Computed properties of CoNi2TeO6 (R3)

The starting structure is that of Ni3TeO6 (R3), with 1/3 of the Ni replaced by Co in one ordered arrangement.

Method
The geometry is from PBE (VASP, 520 eV cutoff) under symmetry constraints. Values from the machine-learned potential PET-OMat-S follow a separate relaxation.

Computing times, on virtual CPUs of a shared server
Method | k-points | One run
PBE (VASP) | 6×6×6 | 5.2 min on 6 CPUs
PET-OMat-S | n/a | under 1 s on 1 CPU
One run is the wall time to compute the 10-atom cell from scratch, at fixed geometry with those k-points, plus any analysis of its bands, orbitals and charges, which differs between methods.

PBE often misses the gap of magnetic compounds like this one. Bulk CoNi2TeO6 was computed with one antiparallel order, which can lower its symmetry. At its relaxed geometry under PBE, the parallel order ends about 80 meV per magnetic atom higher, and no other order was tried.

Properties
Method | Formation energy (eV/atom) | Spin moment per atom (μB) | Volume per atom (Å³) | Bulk modulus (GPa)
PBE | −0.826 | 0.30 | 10.76 | n/a
PET-OMat-S | n/a | n/a | 10.86 | 154

It has no band gap in PBE. Local-orbital PBE in the program CP2K has no result, as it didn't converge within the allowed steps.

Stability
At 0 K, PET-OMat-S finds no imaginary vibration in a supercell of 80 atoms.

Structure
Trigonal, R3 (No. 146, hexagonal axes), with a = 5.164 Å, c = 13.971 Å
O 9b (0.3543, 0.3256, 0.2215), 9b (0.0339, 0.3646, 0.0508)
Co 3a (0, 0, 0.4959)
Ni 3a (0, 0, 0.9832), 3a (0, 0, 0.7813)
Te 3a (0, 0, 0.2911)

Co has 6 O at 2.00 to 2.20 Å; Ni has 6 O at 2.03 to 2.18 Å; Te has 6 O at 2.01 to 2.02 Å.